Relaxed structures: CaCdAsH

A uniaxial stress strained CaCdAsH along [11-20]. Positive strain is tensile. Indices refer to the conventional cell of the ordered crystal (P63mc). The atoms and the rest of the lattice relaxed, so that the only stress is the imposed one.

CaCdAsH (P63mc), relaxed in GAM (VASP):
{"group": "P6_3mc", "cell": {"a": 4.463, "c": 10.151}, "sites": [["As", "2b", "1/3", "2/3", 0.3307], ["Ca", "2b", "1/3", "2/3", 0.0004], ["Cd", "2a", 0, 0, 0.2443], ["H", "2a", 0, 0, 0.0556]]}

CaCdAsH (P63mc), relaxed in r2SCAN+D3(BJ) (our DFT code):
{"group": "P6_3mc", "cell": {"a": 4.323, "c": 9.776}, "sites": [["As", "2b", "1/3", "2/3", 0.3308], ["Ca", "2b", "1/3", "2/3", 0.0027], ["Cd", "2a", 0, 0, 0.2429], ["H", "2a", 0, 0, 0.0547]]}

CaCdAsH (P63mc), relaxed in B1WC (VASP):
{"group": "P6_3mc", "cell": {"a": 4.313, "c": 9.758}, "sites": [["As", "2b", "1/3", "2/3", 0.3309], ["Ca", "2b", "1/3", "2/3", 0.0028], ["Cd", "2a", 0, 0, 0.2432], ["H", "2a", 0, 0, 0.0541]]}

CaCdAsH (P63mc), relaxed in HSE06 (VASP):
{"group": "P6_3mc", "cell": {"a": 4.361, "c": 9.919}, "sites": [["As", "2b", "1/3", "2/3", 0.3295], ["Ca", "2b", "1/3", "2/3", 0.002], ["Cd", "2a", 0, 0, 0.2437], ["H", "2a", 0, 0, 0.0558]]}

CaCdAsH (P63mc), relaxed in optB88-vdW (CP2K):
{"group": "P6_3mc", "cell": {"a": 4.393, "c": 9.899}, "sites": [["As", "2b", "1/3", "2/3", 0.3331], ["Ca", "2b", "1/3", "2/3", 0.0028], ["Cd", "2a", 0, 0, 0.2426], ["H", "2a", 0, 0, 0.0524]]}

CaCdAsH (P63mc), +0.5% uniaxial strain along [11-20], relaxed in r2SCAN (our DFT code):
{"group": "Cmc2_1", "cell": {"a": 4.371, "b": 7.524, "c": 9.865}, "sites": [["As", "4a", 0, 0.3337, 0.6702], ["Ca", "4a", 0, 0.3331, 0.9981], ["Cd", "4a", 0, 0.0004, 0.2567], ["H", "4a", 0, 0, 0.944]]}

CaCdAsH (P63mc), +0.5% uniaxial strain along [11-20], relaxed in PBEsol (our DFT code):
{"group": "Cmc2_1", "cell": {"a": 4.332, "b": 7.457, "c": 9.688}, "sites": [["As", "4a", 0, 0.3336, 0.6681], ["Ca", "4a", 0, 0.3331, 0.9968], ["Cd", "4a", 0, 0.0005, 0.2571], ["H", "4a", 0, 0.0002, 0.447]]}

CaCdAsH (P63mc), +0.5% uniaxial strain along [11-20], relaxed in GAM (VASP):
{"group": "Cmc2_1", "cell": {"a": 4.485, "b": 7.721, "c": 10.136}, "sites": [["As", "4a", 0, 0.3339, 0.6694], ["Ca", "4a", 0, 0.333, 0.9996], ["Cd", "4a", 0, 0.0001, 0.2555], ["H", "4a", 0, 0.0005, 0.9444]]}

CaCdAsH (P63mc), +0.5% uniaxial strain along [11-20], relaxed in r2SCAN+D3(BJ) (our DFT code):
{"group": "Cmc2_1", "cell": {"a": 4.345, "b": 7.479, "c": 9.761}, "sites": [["As", "4a", 0, 0.3337, 0.6693], ["Ca", "4a", 0, 0.3331, 0.9973], ["Cd", "4a", 0, 0.0005, 0.2569], ["H", "4a", 0, 0.0001, 0.4454]]}

CaCdAsH (P63mc), +0.5% uniaxial strain along [11-20], relaxed in B1WC (VASP):
{"group": "Cmc2_1", "cell": {"a": 4.334, "b": 7.46, "c": 9.744}, "sites": [["As", "4a", 0, 0.3336, 0.6692], ["Ca", "4a", 0, 0.3332, 0.9971], ["Cd", "4a", 0, 0.0005, 0.2566], ["H", "4a", 0, 0.0001, 0.446]]}

CaCdAsH (P63mc), +0.5% uniaxial strain along [11-20], relaxed in HSE06 (VASP):
{"group": "Cmc2_1", "cell": {"a": 4.383, "b": 7.545, "c": 9.904}, "sites": [["As", "4a", 0, 0.3337, 0.6706], ["Ca", "4a", 0, 0.3332, 0.998], ["Cd", "4a", 0, 0.0004, 0.2561], ["H", "4a", 0, 0, 0.9443]]}

CaCdAsH (P63mc), +0.5% uniaxial strain along [11-20], relaxed in optB88-vdW (CP2K):
{"group": "Cmc2_1", "cell": {"a": 4.415, "b": 7.6, "c": 9.883}, "sites": [["As", "4a", 0, 0.3337, 0.667], ["Ca", "4a", 0, 0.3331, 0.9971], ["Cd", "4a", 0, 0.0005, 0.2572], ["H", "4a", 0, 0.0002, 0.9477]]}

CaCdAsH (P63mc), +1% uniaxial strain along [11-20], relaxed in r2SCAN (our DFT code):
{"group": "Cmc2_1", "cell": {"a": 4.392, "b": 7.515, "c": 9.85}, "sites": [["As", "4a", 0, 0.3341, 0.6703], ["Ca", "4a", 0, 0.3329, 0.9981], ["Cd", "4a", 0, 0.0008, 0.2565], ["H", "4a", 0, 0, 0.9441]]}

CaCdAsH (P63mc), +1% uniaxial strain along [11-20], relaxed in PBEsol (our DFT code):
{"group": "Cmc2_1", "cell": {"a": 4.354, "b": 7.448, "c": 9.674}, "sites": [["As", "4a", 0, 0.3339, 0.6682], ["Ca", "4a", 0, 0.3329, 0.9968], ["Cd", "4a", 0, 0.001, 0.2569], ["H", "4a", 0, 0.0003, 0.4471]]}

CaCdAsH (P63mc), +1% uniaxial strain along [11-20], relaxed in GAM (VASP):
{"group": "Cmc2_1", "cell": {"a": 4.507, "b": 7.712, "c": 10.12}, "sites": [["As", "4a", 0, 0.3346, 0.6695], ["Ca", "4a", 0, 0.3327, 0.9995], ["Cd", "4a", 0, 0.0001, 0.2554], ["H", "4a", 0, 0.001, 0.9446]]}

CaCdAsH (P63mc), +1% uniaxial strain along [11-20], relaxed in r2SCAN+D3(BJ) (our DFT code):
{"group": "Cmc2_1", "cell": {"a": 4.367, "b": 7.471, "c": 9.747}, "sites": [["As", "4a", 0, 0.334, 0.6694], ["Ca", "4a", 0, 0.3329, 0.9973], ["Cd", "4a", 0, 0.0009, 0.2568], ["H", "4a", 0, 0.0001, 0.4455]]}

CaCdAsH (P63mc), +1% uniaxial strain along [11-20], relaxed in B1WC (VASP):
{"group": "Cmc2_1", "cell": {"a": 4.356, "b": 7.451, "c": 9.73}, "sites": [["As", "4a", 0, 0.3339, 0.6693], ["Ca", "4a", 0, 0.333, 0.9971], ["Cd", "4a", 0, 0.001, 0.2565], ["H", "4a", 0, 0.0002, 0.4461]]}

CaCdAsH (P63mc), +1% uniaxial strain along [11-20], relaxed in HSE06 (VASP):
{"group": "Cmc2_1", "cell": {"a": 4.405, "b": 7.536, "c": 9.889}, "sites": [["As", "4a", 0, 0.3341, 0.6708], ["Ca", "4a", 0, 0.333, 0.9979], ["Cd", "4a", 0, 0.0007, 0.2559], ["H", "4a", 0, 0.0001, 0.9444]]}

CaCdAsH (P63mc), +1% uniaxial strain along [11-20], relaxed in optB88-vdW (CP2K):
{"group": "Cmc2_1", "cell": {"a": 4.437, "b": 7.591, "c": 9.867}, "sites": [["As", "4a", 0, 0.334, 0.6671], ["Ca", "4a", 0, 0.3329, 0.9971], ["Cd", "4a", 0, 0.0009, 0.257], ["H", "4a", 0, 0.0004, 0.9478]]}

CaCdAsH (P63mc), +1.5% uniaxial strain along [11-20], relaxed in r2SCAN (our DFT code):
{"group": "Cmc2_1", "cell": {"a": 4.414, "b": 7.507, "c": 9.835}, "sites": [["As", "4a", 0, 0.3345, 0.6704], ["Ca", "4a", 0, 0.3326, 0.9981], ["Cd", "4a", 0, 0.0011, 0.2563], ["H", "4a", 0, 0.0001, 0.9442]]}

CaCdAsH (P63mc), +1.5% uniaxial strain along [11-20], relaxed in PBEsol (our DFT code):
{"group": "Cmc2_1", "cell": {"a": 4.375, "b": 7.44, "c": 9.659}, "sites": [["As", "4a", 0, 0.3342, 0.6683], ["Ca", "4a", 0, 0.3327, 0.9967], ["Cd", "4a", 0, 0.0015, 0.2567], ["H", "4a", 0, 0.0004, 0.4472]]}

CaCdAsH (P63mc), +1.5% uniaxial strain along [11-20], relaxed in GAM (VASP):
{"group": "Cmc2_1", "cell": {"a": 4.529, "b": 7.703, "c": 10.105}, "sites": [["As", "4a", 0, 0.3352, 0.6697], ["Ca", "4a", 0, 0.3323, 0.9994], ["Cd", "4a", 0, 0.0002, 0.2553], ["H", "4a", 0, 0.0016, 0.9447]]}

CaCdAsH (P63mc), +1.5% uniaxial strain along [11-20], relaxed in r2SCAN+D3(BJ) (our DFT code):
{"group": "Cmc2_1", "cell": {"a": 4.388, "b": 7.462, "c": 9.732}, "sites": [["As", "4a", 0, 0.3343, 0.6695], ["Ca", "4a", 0, 0.3327, 0.9972], ["Cd", "4a", 0, 0.0013, 0.2566], ["H", "4a", 0, 0.0001, 0.4457]]}

CaCdAsH (P63mc), +1.5% uniaxial strain along [11-20], relaxed in B1WC (VASP):
{"group": "Cmc2_1", "cell": {"a": 4.377, "b": 7.443, "c": 9.716}, "sites": [["As", "4a", 0, 0.3343, 0.6694], ["Ca", "4a", 0, 0.3328, 0.9971], ["Cd", "4a", 0, 0.0014, 0.2563], ["H", "4a", 0, 0.0003, 0.4462]]}

CaCdAsH (P63mc), +1.5% uniaxial strain along [11-20], relaxed in HSE06 (VASP):
{"group": "Cmc2_1", "cell": {"a": 4.427, "b": 7.528, "c": 9.875}, "sites": [["As", "4a", 0, 0.3346, 0.6709], ["Ca", "4a", 0, 0.3328, 0.9979], ["Cd", "4a", 0, 0.001, 0.2558], ["H", "4a", 0, 0.0001, 0.9445]]}

CaCdAsH (P63mc), +1.5% uniaxial strain along [11-20], relaxed in optB88-vdW (CP2K):
{"group": "Cmc2_1", "cell": {"a": 4.459, "b": 7.582, "c": 9.852}, "sites": [["As", "4a", 0, 0.3344, 0.6672], ["Ca", "4a", 0, 0.3326, 0.997], ["Cd", "4a", 0, 0.0013, 0.2568], ["H", "4a", 0, 0.0006, 0.9479]]}

CaCdAsH (P63mc), +1.5% uniaxial strain along [11-20], other dimensions held, relaxed in r2SCAN (our DFT code):
{"group": "Cmc2_1", "cell": {"a": 4.414, "b": 7.532, "c": 9.88}, "sites": [["As", "4a", 0, 0.3343, 0.6707], ["Ca", "4a", 0, 0.3327, 0.9984], ["Cd", "4a", 0, 0.0008, 0.2563], ["H", "4a", 0, 0.0001, 0.9436]]}

CaCdAsH (P63mc), +1.5% uniaxial strain along [11-20], other dimensions held, relaxed in PBEsol (our DFT code):
{"group": "Cmc2_1", "cell": {"a": 4.375, "b": 7.466, "c": 9.703}, "sites": [["As", "4a", 0, 0.3341, 0.6687], ["Ca", "4a", 0, 0.3328, 0.9971], ["Cd", "4a", 0, 0.0011, 0.2567], ["H", "4a", 0, 0.0003, 0.4466]]}

CaCdAsH (P63mc), +1.5% uniaxial strain along [11-20], other dimensions held, relaxed in GAM (VASP):
{"group": "Cmc2_1", "cell": {"a": 4.529, "b": 7.729, "c": 10.161}, "sites": [["As", "4a", 0, 0.335, 0.6699], ["Ca", "4a", 0, 0.3325, 0.9999], ["Cd", "4a", 0, 0, 0.2552], ["H", "4a", 0, 0.0015, 0.944]]}

CaCdAsH (P63mc), +1.5% uniaxial strain along [11-20], other dimensions held, relaxed in r2SCAN+D3(BJ) (our DFT code):
{"group": "Cmc2_1", "cell": {"a": 4.388, "b": 7.488, "c": 9.776}, "sites": [["As", "4a", 0, 0.3342, 0.6698], ["Ca", "4a", 0, 0.3328, 0.9976], ["Cd", "4a", 0, 0.001, 0.2565], ["H", "4a", 0, 0, 0.4451]]}

CaCdAsH (P63mc), +1.5% uniaxial strain along [11-20], other dimensions held, relaxed in B1WC (VASP):
{"group": "Cmc2_1", "cell": {"a": 4.377, "b": 7.47, "c": 9.758}, "sites": [["As", "4a", 0, 0.3342, 0.6698], ["Ca", "4a", 0, 0.3329, 0.9974], ["Cd", "4a", 0, 0.001, 0.2562], ["H", "4a", 0, 0.0002, 0.4456]]}

CaCdAsH (P63mc), +1.5% uniaxial strain along [11-20], other dimensions held, relaxed in HSE06 (VASP):
{"group": "Cmc2_1", "cell": {"a": 4.427, "b": 7.554, "c": 9.919}, "sites": [["As", "4a", 0, 0.3344, 0.6712], ["Ca", "4a", 0, 0.3329, 0.9982], ["Cd", "4a", 0, 0.0007, 0.2557], ["H", "4a", 0, 0.0002, 0.9439]]}

CaCdAsH (P63mc), +1.5% uniaxial strain along [11-20], other dimensions held, relaxed in optB88-vdW (CP2K):
{"group": "Cmc2_1", "cell": {"a": 4.459, "b": 7.608, "c": 9.9}, "sites": [["As", "4a", 0, 0.3343, 0.6675], ["Ca", "4a", 0, 0.3327, 0.9974], ["Cd", "4a", 0, 0.0009, 0.2568], ["H", "4a", 0, 0.0006, 0.9473]]}
